Relaxed structures from a DFT study of K on Zr's site in ZrO2 (Pca21)

They can include metastable forms and reference structures, such as a clean host or a free molecule. Learned potentials proposed many of the starting structures, and made any amorphous part.

A periodic cell (KO128Zr63, charge -2, atomic moments summing to 0.9 μB), relaxed in r2SCAN:
192
Lattice="0 10.1442 10.1948 0 10.1442 -10.1948 -10.5722 10.1442 0" pbc="T T T"
O -3.906 15.063 -8.878
O -6.513 15.398 -8.92
O -1.407 10.21 -8.813
O -9.095 20.009 -8.814
O -1.936 13.025 -8.361
O -7.185 18.064 -8.361
Zr -0.168 8.995 -7.677
Zr -2.809 11.286 -7.671
Zr -8.097 16.405 -7.657
Zr -5.456 14.035 -7.649
O -4.076 15.033 -6.355
O -6.711 15.4 -6.371
O -1.414 10.36 -6.326
O -9.356 20.074 -6.315
O -0.718 7.962 -5.822
O -3.346 12.328 -5.806
O -5.983 13.015 -5.85
O -8.624 17.4 -5.81
O -3.358 17.415 -5.814
O -5.996 18.104 -5.808
O -0.706 13.085 -5.704
O -8.552 22.408 -5.622
Zr -2.471 8.966 -5.102
Zr -5.115 11.328 -5.101
Zr -7.747 14.019 -5.112
Zr -2.496 14.028 -5.076
Zr -10.405 16.424 -5.132
Zr -5.129 16.409 -5.095
Zr -7.777 19.117 -5.096
Zr -10.399 21.49 -5.102
O -1.218 5.285 -3.834
O -3.857 9.955 -3.823
O -6.494 10.313 -3.832
O -1.212 10.334 -3.804
O -9.128 15.043 -3.849
O -3.866 15.04 -3.807
O -6.504 15.417 -3.822
O -1.219 15.403 -3.8
O -9.155 20.093 -3.793
O -3.869 20.088 -3.828
O -6.509 20.494 -3.816
O -9.148 25.179 -3.797
O -1.942 7.961 -3.264
O -4.565 12.328 -3.27
O -7.167 13.011 -3.344
O -9.868 17.41 -3.289
O -4.588 17.41 -3.264
O -7.232 18.123 -3.258
O -1.923 18.068 -3.325
O -1.958 13.042 -3.225
O -9.891 22.463 -3.209
O -7.229 23.203 -3.213
Zr -0.11 3.926 -2.659
Zr -2.834 6.277 -2.565
Zr -5.449 8.977 -2.552
Zr -5.442 14.032 -2.557
Zr -8.086 16.411 -2.557
Zr -8.104 21.48 -2.557
Zr -0.156 8.959 -2.55
Zr -8.095 11.316 -2.547
Zr -2.796 11.321 -2.548
Zr -0.169 14.039 -2.54
Zr -2.8 16.41 -2.548
Zr -5.459 19.11 -2.549
O -1.579 20.31 -1.389
O -1.443 5.292 -1.25
O -4.047 9.946 -1.274
O -1.417 10.323 -1.267
O -6.643 10.383 -1.275
O -4.055 15.025 -1.269
O -9.346 15.108 -1.327
O -6.697 15.42 -1.282
O -1.429 15.404 -1.26
O -9.365 20.102 -1.266
O -4.139 20.132 -1.275
O -6.742 20.478 -1.27
O -9.363 25.162 -1.258
O -8.496 12.477 -0.914
O -0.72 3.386 -0.713
O -3.356 7.258 -0.726
O -0.716 7.937 -0.72
O -6.002 7.969 -0.743
O -3.323 12.31 -0.706
O -0.705 13.03 -0.705
O -5.908 13.079 -0.698
O -8.647 17.421 -0.722
O -3.368 17.401 -0.734
O -6.002 18.101 -0.711
O -0.695 18.081 -0.712
O -8.629 22.469 -0.7
O -3.29 22.462 -0.71
O -5.975 23.183 -0.713
O -8.608 27.491 -0.655
Zr -5.159 6.29 0.006
Zr -7.802 9.008 -0.01
Zr -2.483 8.963 -0.007
Zr -5.12 11.335 -0.006
K -10.516 11.46 0
Zr -7.757 14.036 -0.021
Zr -2.482 14.03 -0.003
Zr -10.417 16.373 0.007
Zr -5.12 16.395 -0.008
Zr -7.78 19.104 -0.009
Zr -2.499 19.106 0.012
Zr -10.413 21.473 -0.008
Zr -5.147 21.466 -0.003
Zr -7.772 24.181 -0.007
Zr -10.413 26.547 0.022
Zr -2.594 3.911 0.065
O -1.276 5.31 1.3
O -3.86 9.96 1.271
O -6.497 10.326 1.269
O -1.22 10.332 1.267
O -9.174 15.006 1.272
O -3.871 15.014 1.279
O -6.507 15.427 1.291
O -1.216 15.361 1.28
O -9.16 20.093 1.267
O -3.949 20.073 1.267
O -6.531 20.485 1.275
O -9.144 25.146 1.287
O -4.57 7.284 1.817
O -1.947 7.978 1.834
O -7.219 13.014 1.806
O -1.94 13.015 1.837
O -9.867 17.393 1.826
O -4.589 17.392 1.835
O -1.913 17.993 1.803
O -7.24 18.101 1.837
O -9.873 22.463 1.83
O -4.56 22.499 1.797
O -7.218 23.166 1.82
O -4.579 12.326 1.851
O -9.877 27.517 1.865
O -9.837 12.344 2.272
Zr -5.461 8.968 2.541
Zr -0.163 8.956 2.528
Zr -2.81 11.321 2.542
Zr -5.47 14.025 2.54
Zr -0.158 14.025 2.55
Zr -8.102 16.384 2.547
Zr -2.808 16.378 2.549
Zr -5.466 19.095 2.535
Zr -8.095 21.466 2.531
Zr -0.193 3.895 2.594
Zr -2.808 6.277 2.563
Zr -8.124 11.313 2.571
O -4.066 9.958 3.822
O -6.702 10.324 3.832
O -1.416 10.329 3.807
O -4.08 15.009 3.838
O -6.715 15.402 3.83
O -1.43 15.395 3.827
O -9.349 20.095 3.792
O -4.063 20.091 3.82
O -6.71 20.474 3.822
O -9.362 25.173 3.823
O -1.442 5.274 3.858
O -9.35 15.03 3.851
O -8.638 22.484 4.341
O -0.702 7.95 4.352
O -3.34 12.319 4.39
O -5.985 13.035 4.384
O -0.708 13.036 4.384
O -8.64 17.405 4.376
O -3.349 17.398 4.388
O -5.992 18.093 4.374
Zr -2.467 8.96 5.093
Zr -5.129 11.324 5.086
Zr -7.767 14.034 5.125
Zr -2.483 14.023 5.098
Zr -10.414 16.408 5.122
Zr -5.129 16.395 5.086
Zr -7.772 19.106 5.09
Zr -10.407 21.456 5.063
O -1.217 10.347 6.342
O -9.162 20.128 6.306
O -3.859 15.029 6.386
O -6.499 15.41 6.38
O -4.591 12.34 6.919
O -1.918 13.033 6.932
O -9.863 17.411 6.94
O -4.581 17.404 6.926
O -7.22 18.099 6.917
O -9.865 22.496 6.881
Zr -2.812 11.311 7.622
Zr -5.452 14.038 7.648
Zr -0.152 8.998 7.681
Zr -8.102 16.42 7.672
O -9.178 19.94 8.807
O -4.092 15.043 8.945
O -6.714 15.406 8.927

A periodic cell (KO128Zr63, atomic moments summing to 0.9 μB), relaxed in r2SCAN:
192
Lattice="0 10.1442 10.1948 0 10.1442 -10.1948 -10.5722 10.1442 0" pbc="T T T"
O -6.54 15.417 -8.925
O -9.118 20.088 -8.853
O -1.388 10.223 -8.831
O -3.985 15.145 -8.823
O -7.208 18.094 -8.355
O -1.773 12.929 -8.35
Zr -0.158 9.001 -7.694
Zr -2.801 11.232 -7.652
Zr -8.107 16.418 -7.666
Zr -5.493 14.078 -7.63
O -6.713 15.401 -6.377
O -1.41 10.353 -6.332
O -4.079 15.039 -6.334
O -9.328 20.049 -6.329
O -3.36 12.339 -5.859
O -5.986 13.001 -5.882
O -0.713 7.971 -5.83
O -8.625 17.388 -5.812
O -3.363 17.43 -5.816
O -5.996 18.104 -5.806
O -8.61 22.482 -5.804
O -0.728 13.119 -5.655
Zr -2.471 8.946 -5.096
Zr -5.115 11.324 -5.093
Zr -7.744 14.013 -5.119
Zr -10.41 16.434 -5.146
Zr -5.13 16.414 -5.08
Zr -7.783 19.098 -5.094
Zr -10.421 21.48 -5.143
Zr -2.521 14.024 -5.049
O -9.126 15.045 -3.863
O -1.219 5.292 -3.827
O -3.858 9.952 -3.829
O -6.493 10.321 -3.829
O -1.21 10.332 -3.818
O -3.866 15.05 -3.788
O -6.509 15.415 -3.823
O -1.217 15.405 -3.79
O -9.158 20.115 -3.818
O -3.872 20.084 -3.845
O -6.513 20.486 -3.824
O -9.133 25.201 -3.788
O -7.167 13.009 -3.354
O -1.947 7.944 -3.272
O -4.553 12.339 -3.294
O -9.861 17.408 -3.295
O -4.586 17.408 -3.258
O -1.917 18.071 -3.333
O -9.863 22.483 -3.283
O -7.222 23.176 -3.287
O -1.962 13.037 -3.216
O -7.245 18.113 -3.249
Zr -0.072 3.93 -2.741
Zr -2.87 6.274 -2.554
Zr -0.159 8.948 -2.567
Zr -5.455 8.982 -2.555
Zr -5.441 14.035 -2.557
Zr -0.163 14.031 -2.552
Zr -5.463 19.101 -2.563
Zr -8.105 21.476 -2.568
Zr -8.096 11.319 -2.54
Zr -2.793 11.314 -2.547
Zr -8.09 16.405 -2.549
Zr -2.79 16.419 -2.534
O -1.563 20.341 -1.388
O -4.048 9.939 -1.278
O -1.414 10.292 -1.275
O -6.651 10.381 -1.277
O -4.057 15.022 -1.261
O -9.366 15.072 -1.314
O -6.697 15.42 -1.284
O -1.425 15.399 -1.258
O -9.366 20.081 -1.276
O -4.131 20.093 -1.291
O -6.738 20.473 -1.278
O -9.364 25.162 -1.26
O -1.341 5.171 -1.2
O -8.54 12.49 -0.918
O -1.074 3.758 -0.833
O -0.748 7.852 -0.766
O -6.018 7.969 -0.759
O -3.3 22.403 -0.784
O -5.983 23.159 -0.752
O -3.359 7.24 -0.74
O -3.326 12.306 -0.714
O -0.706 13.013 -0.729
O -5.927 13.068 -0.715
O -8.649 17.396 -0.692
O -3.366 17.397 -0.719
O -6.009 18.097 -0.711
O -0.708 18.083 -0.717
O -8.633 22.47 -0.732
O -8.617 27.505 -0.663
Zr -5.152 21.43 -0.055
K -0.054 1.533 0.005
Zr -5.176 6.299 -0.014
Zr -7.819 9.018 -0.02
Zr -2.487 8.957 -0.015
Zr -5.111 11.336 -0.016
Zr -7.752 14.035 -0.031
Zr -2.481 14.029 -0.009
Zr -5.119 16.393 -0.006
Zr -7.772 19.099 -0.015
Zr -2.485 19.11 0.001
Zr -10.409 21.47 -0.017
Zr -7.777 24.178 -0.014
Zr -10.421 26.541 0.01
Zr -10.389 16.377 0.054
Zr -2.859 3.7 0.343
O -1.339 5.28 1.328
O -3.848 9.969 1.26
O -6.484 10.316 1.261
O -1.212 10.327 1.252
O -9.212 14.948 1.305
O -3.874 15.011 1.279
O -6.525 15.422 1.295
O -1.219 15.369 1.279
O -9.152 20.086 1.262
O -3.953 20.114 1.269
O -6.513 20.494 1.271
O -9.148 25.148 1.281
O -4.351 22.704 1.593
O -4.565 7.324 1.79
O -1.933 7.985 1.819
O -4.586 12.327 1.839
O -7.247 12.989 1.777
O -1.931 13.013 1.823
O -9.871 17.373 1.846
O -4.59 17.394 1.835
O -1.922 18.015 1.811
O -7.245 18.107 1.842
O -9.85 22.471 1.807
O -7.161 23.144 1.792
O -9.875 27.537 1.844
Zr -5.449 8.965 2.542
Zr -0.157 8.973 2.527
Zr -8.041 11.246 2.542
Zr -2.807 11.325 2.531
Zr -5.475 14.019 2.533
Zr -0.155 14.027 2.542
Zr -2.805 16.378 2.541
Zr -5.469 19.087 2.536
Zr -8.089 21.464 2.525
Zr -2.817 6.326 2.576
O -9.871 12.273 2.561
Zr -8.098 16.395 2.557
Zr -0.227 4.008 2.674
O -4.065 9.967 3.813
O -6.701 10.326 3.835
O -1.407 10.335 3.793
O -4.09 15.005 3.835
O -6.714 15.417 3.834
O -1.433 15.397 3.825
O -9.341 20.099 3.787
O -4.058 20.092 3.814
O -6.703 20.478 3.82
O -9.365 25.177 3.815
O -1.448 5.287 3.874
O -9.35 15.065 3.88
O -0.703 7.958 4.34
O -8.638 22.49 4.32
O -3.349 12.326 4.374
O -6.023 13.022 4.361
O -0.702 13.04 4.376
O -8.63 17.417 4.382
O -3.348 17.391 4.389
O -5.983 18.098 4.376
Zr -10.401 21.456 5.047
Zr -2.461 8.969 5.088
Zr -5.128 11.329 5.084
Zr -2.482 14.021 5.089
Zr -7.75 14.103 5.129
Zr -5.119 16.398 5.079
Zr -7.766 19.116 5.092
Zr -10.415 16.452 5.166
O -1.208 10.342 6.328
O -9.156 20.134 6.31
O -3.855 15.024 6.395
O -6.49 15.409 6.376
O -4.576 12.342 6.896
O -1.878 13.012 6.89
O -4.565 17.392 6.932
O -7.209 18.101 6.913
O -9.849 22.496 6.857
O -9.857 17.429 6.953
Zr -2.8 11.301 7.577
Zr -5.441 14.028 7.644
Zr -0.149 9.022 7.696
Zr -8.096 16.432 7.683
O -9.204 19.985 8.825
O -6.716 15.392 8.923
O -4.087 15.017 8.975

A periodic cell (KO128Zr63, charge +2, atomic moments summing to 0.9 μB), relaxed in r2SCAN:
192
Lattice="0 10.1442 10.1948 0 10.1442 -10.1948 -10.5722 10.1442 0" pbc="T T T"
O -1.352 10.253 -8.868
O -6.534 15.427 -8.907
O -3.991 15.162 -8.81
O -9.117 20.007 -8.807
O -1.742 12.947 -8.38
O -7.194 18.099 -8.356
Zr -0.154 9.001 -7.705
Zr -2.756 11.246 -7.661
Zr -8.097 16.428 -7.66
Zr -5.488 14.09 -7.612
O -6.703 15.416 -6.358
O -1.394 10.348 -6.342
O -4.067 15.039 -6.325
O -9.347 20.126 -6.339
O -3.356 12.342 -5.864
O -0.705 13.043 -5.861
O -0.7 7.972 -5.818
O -5.986 13.011 -5.843
O -8.628 17.407 -5.799
O -3.367 17.427 -5.802
O -5.986 18.104 -5.798
O -8.649 22.489 -5.824
Zr -2.455 8.952 -5.095
Zr -5.079 11.328 -5.116
Zr -7.739 14.019 -5.109
Zr -2.495 14.019 -5.077
Zr -10.404 16.434 -5.145
Zr -5.124 16.409 -5.071
Zr -7.77 19.1 -5.086
Zr -10.41 21.489 -5.082
O -6.488 10.314 -3.855
O -1.237 5.289 -3.846
O -3.856 9.956 -3.827
O -1.211 10.318 -3.805
O -9.133 15.035 -3.848
O -3.861 15.015 -3.791
O -6.502 15.373 -3.807
O -1.208 15.362 -3.804
O -9.148 20.09 -3.801
O -3.866 20.059 -3.846
O -6.504 20.471 -3.813
O -9.13 25.184 -3.788
O -1.883 18.023 -3.361
O -1.939 7.944 -3.256
O -4.581 12.33 -3.279
O -7.227 13.008 -3.252
O -1.922 12.995 -3.293
O -7.233 18.084 -3.256
O -9.858 22.481 -3.266
O -7.213 23.172 -3.265
O -9.862 17.373 -3.248
O -4.584 17.382 -3.237
Zr -0.087 3.933 -2.755
Zr -8.028 11.185 -2.688
Zr -2.864 6.276 -2.554
Zr -8.077 16.393 -2.56
Zr -2.784 16.393 -2.559
Zr -5.455 19.091 -2.554
Zr -8.095 21.475 -2.554
Zr -0.161 8.947 -2.55
Zr -5.442 8.96 -2.543
Zr -2.795 11.318 -2.55
Zr -5.454 14.021 -2.535
Zr -0.147 14.034 -2.529
O -1.63 20.235 -1.441
O -1.236 5.312 -1.256
O -4.056 9.951 -1.278
O -1.424 10.312 -1.265
O -6.679 10.394 -1.285
O -1.42 15.398 -1.263
O -6.631 15.485 -1.269
O -9.361 20.074 -1.259
O -4.154 20.098 -1.287
O -6.745 20.475 -1.273
O -9.25 14.871 -1.243
O -4.065 14.988 -1.24
O -9.342 25.172 -1.25
O -1.162 3.887 -0.894
O -3.248 22.377 -0.773
O -3.362 7.26 -0.74
O -0.719 7.902 -0.719
O -6.009 7.999 -0.739
O -3.409 12.359 -0.744
O -6.212 12.995 -0.681
O -0.729 13.009 -0.726
O -8.619 17.35 -0.697
O -3.337 17.393 -0.748
O -5.996 18.126 -0.683
O -0.679 18.095 -0.691
O -8.63 22.482 -0.718
O -5.96 23.174 -0.733
O -8.618 27.556 -0.692
K -0.289 1.57 -0.313
Zr -5.148 21.437 -0.051
Zr -5.172 6.312 -0.007
Zr -7.834 9.027 -0.003
Zr -2.489 8.966 -0.005
Zr -5.112 11.325 -0.014
Zr -2.474 14.039 0.011
Zr -5.058 16.441 -0.015
Zr -7.769 19.11 -0.003
Zr -2.495 19.102 0.022
Zr -10.399 21.475 -0.006
Zr -7.76 24.185 0
Zr -10.401 26.546 0.018
Zr -7.651 14.264 0.108
Zr -10.348 16.428 0.066
Zr -2.892 3.699 0.358
O -8.798 12.422 0.71
O -1.333 5.32 1.313
O -3.873 9.987 1.253
O -6.506 10.359 1.277
O -1.221 10.356 1.262
O -3.85 15.043 1.302
O -1.205 15.382 1.276
O -6.492 15.468 1.302
O -9.142 20.11 1.27
O -3.932 20.136 1.271
O -6.506 20.505 1.269
O -9.135 25.151 1.286
O -9.166 15.08 1.358
O -4.339 22.718 1.602
O -4.559 7.34 1.794
O -1.946 8.019 1.841
O -4.573 12.361 1.804
O -9.687 12.485 1.771
O -1.924 13.028 1.849
O -4.555 17.426 1.818
O -1.91 18.037 1.82
O -9.842 22.477 1.842
O -7.156 23.154 1.821
O -9.868 17.43 1.85
O -7.241 18.137 1.862
O -9.869 27.517 1.862
O -7.186 13.106 2.006
Zr -5.455 8.971 2.547
Zr -0.159 9.008 2.533
Zr -2.808 11.331 2.532
Zr -0.138 14.043 2.546
Zr -5.445 19.109 2.525
Zr -8.084 21.475 2.542
Zr -0.238 4.092 2.626
Zr -2.827 6.358 2.584
Zr -8.041 11.229 2.58
Zr -5.385 14.043 2.596
Zr -2.777 16.4 2.562
Zr -8.085 16.457 2.638
O -4.051 9.968 3.809
O -6.691 10.326 3.846
O -1.393 10.369 3.814
O -1.408 15.397 3.822
O -9.332 20.108 3.797
O -4.032 20.094 3.806
O -6.671 20.486 3.812
O -9.331 25.169 3.829
O -1.449 5.3 3.865
O -4.055 15.033 3.866
O -9.376 15.086 3.889
O -6.705 15.409 3.85
O -0.698 7.962 4.33
O -3.34 12.336 4.369
O -5.972 13.031 4.399
O -0.655 13.06 4.429
O -8.638 17.417 4.418
O -3.342 17.398 4.402
O -5.981 18.086 4.353
O -8.616 22.457 4.419
Zr -2.44 8.961 5.088
Zr -5.113 11.317 5.097
Zr -7.773 14.03 5.113
Zr -2.466 14.024 5.095
Zr -5.125 16.396 5.104
Zr -7.734 19.103 5.053
Zr -10.413 21.452 5.074
Zr -10.43 16.454 5.184
O -1.185 10.315 6.343
O -9.14 20.086 6.291
O -3.857 15.012 6.407
O -6.491 15.411 6.392
O -4.57 12.33 6.911
O -1.853 12.982 6.88
O -4.575 17.393 6.941
O -7.207 18.113 6.911
O -9.856 17.41 6.972
O -9.82 22.441 7.084
Zr -2.822 11.283 7.565
Zr -5.44 14.034 7.645
Zr -0.139 8.987 7.721
Zr -8.08 16.417 7.667
O -9.208 20.137 8.836
O -6.698 15.408 8.934
O -4.052 15.022 8.987

A periodic cell (KO64Zr31, charge +3), relaxed in r2SCAN:
96
Lattice="10.5722 0 0 5.2861 -10.1442 0 5.2861 0 -10.1948" pbc="T T T"
K 11.007 -8.382 -10.107
Zr 13.326 -6.016 -10.08
Zr 13.24 -1.409 -10.137
O 19.855 -10.005 -9.549
O 14.699 -10.028 -8.874
O 17.222 -5.28 -8.915
O 9.24 -4.889 -8.919
O 14.569 -4.813 -8.906
O 11.993 -0.201 -8.882
O 11.86 -5.312 -8.815
O 6.797 -0.178 -8.827
O 16.572 -7.905 -8.467
O 8.849 -7.378 -8.483
O 13.857 -7.272 -8.427
O 5.98 -2.891 -8.381
O 11.309 -2.849 -8.45
O 8.656 -2.212 -8.338
O 13.922 -2.105 -8.262
Zr 15.663 -6.251 -7.664
Zr 7.71 -3.867 -7.653
Zr 5.24 -1.17 -7.69
Zr 13.264 -9.112 -7.645
Zr 18.209 -8.869 -7.626
Zr 13.01 -3.823 -7.615
Zr 10.431 -1.259 -7.564
Zr 10.256 -6.109 -7.495
O 11.499 -7.929 -7.29
O 9.193 -9.904 -6.627
O 6.466 -5.242 -6.359
O 14.442 -4.799 -6.385
O 11.758 -0.12 -6.366
O 11.766 -5.182 -6.312
O 9.109 -4.843 -6.342
O 6.567 -0.205 -6.32
O 14.43 -9.961 -6.189
O 12.384 -7.829 -6.091
O 15.094 -7.286 -5.98
O 17.712 -7.925 -5.84
O 7.227 -2.869 -5.798
O 12.473 -2.823 -5.844
O 9.86 -2.186 -5.774
O 4.634 -2.112 -5.83
O 9.781 -7.188 -5.717
Zr 10.719 -8.968 -5.171
Zr 13.405 -6.093 -5.156
Zr 13.387 -1.139 -5.218
Zr 5.467 -3.834 -5.104
Zr 15.938 -8.92 -4.964
Zr 8.029 -6.261 -5.038
Zr 10.721 -3.829 -5.008
Zr 8.069 -1.213 -4.952
O 9.356 -9.948 -3.951
O 12.007 -0.193 -3.896
O 6.696 -5.241 -3.784
O 12.029 -5.221 -3.795
O 9.361 -4.899 -3.808
O 14.611 -4.887 -3.847
O 6.709 -0.118 -3.794
O 14.018 -7.454 -3.746
O 14.681 -9.988 -3.508
O 11.403 -7.893 -3.4
O 3.376 -2.173 -3.354
O 8.705 -7.301 -3.314
O 6.035 -2.894 -3.251
O 6.092 -7.937 -3.21
O 11.294 -2.856 -3.219
O 8.656 -2.254 -3.213
Zr 7.854 -9.074 -2.672
Zr 5.018 -6.29 -2.615
Zr 10.427 -6.274 -2.636
Zr 7.795 -3.925 -2.557
Zr 5.161 -1.187 -2.617
Zr 13.073 -3.816 -2.543
Zr 13.12 -8.766 -2.446
Zr 10.511 -1.185 -2.364
O 9.28 -10.023 -1.334
O 14.505 -7.412 -1.292
O 11.773 -5.282 -1.28
O 9.184 -4.968 -1.281
O 3.836 -4.883 -1.27
O 6.596 -0.316 -1.263
O 1.433 -0.204 -1.33
O 6.37 -5.56 -1.167
O 14.432 -10.014 -0.861
O 8.091 -7.866 -0.829
O 12.115 -7.851 -0.816
O 9.54 -7.498 -0.773
O 4.586 -2.237 -0.767
O 1.914 -2.878 -0.711
O 9.801 -2.272 -0.694
O 7.239 -3.208 -0.64
Zr 10.791 -9.17 -0.01
Zr 13.309 -6.264 -0.041
Zr 5.344 -3.951 -0.024
Zr 10.749 -3.921 -0.025
Zr 2.809 -1.172 -0.018

A periodic cell (KO128Zr63, charge +3), relaxed in r2SCAN:
192
Lattice="0 10.1442 10.1948 0 10.1442 -10.1948 -10.5722 10.1442 0" pbc="T T T"
O -3.888 15 -8.905
O -6.529 15.401 -8.937
O -9.076 20.087 -8.842
O -1.675 12.941 -8.458
O -7.217 18.088 -8.335
Zr -0.042 8.93 -7.7
Zr -2.885 11.407 -7.719
Zr -5.482 14.06 -7.655
Zr -8.083 16.381 -7.661
O -1.368 10.371 -6.638
O -4.083 15.046 -6.357
O -6.72 15.402 -6.374
O -9.276 20.067 -6.34
O -8.741 22.58 -6.084
O -3.354 12.348 -5.904
O -6.006 13.026 -5.859
O -0.652 8.021 -5.819
O -8.629 17.386 -5.806
O -3.381 17.459 -5.841
O -6.008 18.088 -5.8
O -0.783 13.1 -5.684
Zr -2.468 8.974 -5.208
Zr -10.461 21.446 -5.186
Zr -5.127 11.336 -5.15
Zr -7.789 14.017 -5.119
Zr -10.402 16.412 -5.127
Zr -5.127 16.41 -5.102
Zr -7.772 19.068 -5.064
Zr -2.534 14.014 -5.047
O -1.244 5.268 -3.857
O -3.858 9.94 -3.863
O -6.48 10.302 -3.868
O -1.245 10.356 -3.944
O -3.895 15.039 -3.812
O -9.143 15.053 -3.825
O -6.515 15.419 -3.828
O -1.217 15.368 -3.799
O -9.171 20.123 -3.834
O -3.813 20.168 -3.771
O -6.487 20.464 -3.803
O -9.117 25.228 -3.758
O -4.55 12.343 -3.353
O -7.143 12.985 -3.38
O -9.823 22.512 -3.419
O -7.186 23.128 -3.366
O -1.94 7.975 -3.322
O -4.556 17.431 -3.291
O -1.891 18.03 -3.253
O -1.965 13.018 -3.234
O -9.867 17.399 -3.243
O -7.233 18.087 -3.235
Zr -7.988 11.222 -2.681
Zr -5.461 14.042 -2.661
Zr -0.231 3.895 -2.635
Zr -2.796 6.271 -2.586
Zr -5.42 8.921 -2.592
Zr -0.175 8.975 -2.61
Zr -2.819 11.297 -2.588
Zr -8.101 16.401 -2.565
Zr -2.789 16.37 -2.564
Zr -8.095 21.463 -2.564
Zr -0.159 13.983 -2.546
Zr -5.413 19.123 -2.542
O -1.392 5.322 -1.275
O -3.987 9.859 -1.293
O -6.571 10.278 -1.314
O -1.411 10.328 -1.31
O -4.138 14.921 -1.269
O -6.699 15.379 -1.278
O -1.451 15.356 -1.272
O -9.344 20.05 -1.29
O -6.732 20.453 -1.272
O -9.372 25.155 -1.259
O -1.219 2.799 -1.239
O -9.409 14.861 -1.186
O -4.063 20.082 -1.239
O -7.717 12.468 -0.856
O -6.015 7.894 -0.769
O -3.497 12.328 -0.787
O -6.279 12.836 -0.789
O -3.376 17.264 -0.757
O -1.442 20.453 -0.796
O -8.7 22.48 -0.807
O -6.066 23.132 -0.78
O -3.34 7.229 -0.714
O -0.683 7.967 -0.746
O -0.764 12.974 -0.748
O -8.621 17.278 -0.655
O -0.774 18.046 -0.674
O -5.991 18.084 -0.716
O -8.677 27.554 -0.707
O -3.491 22.497 -0.595
Zr -2.474 3.927 -0.026
Zr -5.13 6.223 -0.027
Zr -2.437 8.917 -0.013
Zr -7.755 8.963 -0.032
Zr -5.029 11.151 -0.008
Zr -2.518 13.998 -0.02
Zr -10.455 16.415 -0.001
Zr -5.132 16.362 -0.028
Zr -7.779 19.079 -0.011
Zr -10.416 21.434 -0.015
Zr -5.197 21.445 -0.013
Zr -7.797 24.148 -0.009
Zr -10.437 26.49 -0.01
K -10.094 11.905 0.114
Zr -7.787 14.295 0.133
Zr -2.674 18.928 0.099
O -1.314 20.479 0.702
O -1.289 5.283 1.285
O -3.837 9.921 1.283
O -6.44 10.248 1.268
O -1.223 10.332 1.321
O -3.897 15.018 1.268
O -6.52 15.421 1.324
O -1.268 15.406 1.259
O -9.162 20.077 1.275
O -3.917 20.122 1.303
O -6.55 20.449 1.277
O -9.163 25.165 1.267
O -9.249 14.983 1.39
O -4.507 17.48 1.712
O -4.596 7.234 1.806
O -1.941 7.951 1.824
O -4.604 12.31 1.755
O -7.276 12.988 1.768
O -1.965 13.011 1.788
O -7.229 18.086 1.842
O -9.853 22.492 1.752
O -4.604 22.502 1.828
O -7.233 23.153 1.8
O -9.88 27.503 1.841
O -9.9 17.401 1.855
O -1.923 18.166 1.908
Zr -2.857 6.285 2.539
Zr -7.885 11.151 2.52
Zr -0.165 14.026 2.506
Zr -2.82 16.388 2.52
Zr -5.469 19.11 2.536
Zr -5.411 8.895 2.598
Zr -0.183 8.972 2.599
Zr -2.803 11.323 2.581
Zr -5.458 13.952 2.577
Zr -8.142 16.468 2.623
Zr -8.141 21.474 2.552
Zr -0.29 4.065 2.726
O -9.637 12.363 2.933
O -4.103 15.067 3.782
O -6.725 15.422 3.846
O -1.419 15.442 3.792
O -9.406 20.146 3.832
O -4.05 20.115 3.799
O -6.718 20.483 3.808
O -9.372 25.17 3.813
O -1.474 5.303 3.865
O -4.077 9.975 3.857
O -6.666 10.302 3.876
O -9.384 15.083 3.935
O -1.473 10.359 3.984
O -3.458 12.427 4.263
O -0.71 13.016 4.251
O -5.988 18.096 4.347
O -0.721 7.966 4.404
O -6.092 12.979 4.35
O -8.662 17.438 4.392
O -3.346 17.411 4.357
O -8.688 22.474 4.388
Zr -2.482 14.062 5.002
Zr -5.11 16.413 5.085
Zr -7.777 19.129 5.063
Zr -2.493 8.947 5.223
Zr -5.063 11.327 5.159
Zr -7.741 14.165 5.151
Zr -10.441 16.472 5.209
Zr -10.479 21.52 5.214
O -3.84 15.012 6.345
O -9.137 20.099 6.32
O -6.494 15.403 6.373
O -1.817 12.875 6.551
O -1.154 10.316 6.724
O -4.569 17.36 6.919
O -7.207 18.095 6.889
O -4.462 12.373 6.979
O -9.845 17.443 6.979
O -9.745 22.508 6.997
Zr -5.452 14.023 7.647
Zr -8.07 16.434 7.695
Zr -0.058 8.948 7.849
Zr -2.692 11.536 7.845
O -4.048 15.002 8.904
O -6.714 15.373 8.919
O -9.132 20.104 8.868
